Computed properties of Pb2ZnSe2Te (I-4m2)

This crystal was built from Cd2ZnSe2Te (I-4m2; itself made from CdSe by substitution) by replacing Cd by Pb.

Method
We optimised the atoms and lattice with plane-wave PBEsol in VASP, keeping the symmetry. For comparison we relaxed it with the machine-learned potential SevenNet-0.

Computing times, on virtual CPUs of a shared Intel Xeon server
Method | k-points | One run
PBEsol (VASP) | 9×9×9 | 3.5 min on 1 CPU
MS-B86bl (VASP) | 9×9×9 | 2.4 min on 8 CPUs
SevenNet-0 | n/a | under 1 s on 1 CPU
One run is the wall time to compute the 6-atom cell from scratch, at fixed geometry with those k-points, plus any analysis of its bands, orbitals and charges, which differs between methods.

A machine-learned potential finds that this structure, once disturbed, distorts and gains at least 91 meV per atom.

Structure
The crystal is tetragonal (I-4m2). Its primitive cell in extended XYZ format, in Å:
6
Lattice="0 -4.3271 0 -4.3271 0 0 2.1635 -2.1635 -10.802" pbc="T T T"
Zn 0 0 0
Se 0 -2.164 -1.254
Se 0 -2.164 -9.548
Pb -2.164 -2.164 -3.209
Pb 0 -4.327 -7.593
Te -2.164 -4.327 -5.401

Zn has 4 Se at 2.50 Å.

Stability
At 0 K, local-orbital AM05 in the program SIESTA finds it unstable, with imaginary vibration at the zone centre (down to 28i cm⁻¹).

Properties
Property | PBEsol | SevenNet-0
Formation energy (eV/atom) | −0.274 | −0.451
Volume per atom (Å³) | 33.71 | 35.72
Highest TO phonon at Γ (cm⁻¹) | n/a | 154

It has no band gap in PBEsol. Local-orbital AM05 in the program SIESTA disagrees on the highest TO phonon at Γ, giving 194 cm⁻¹.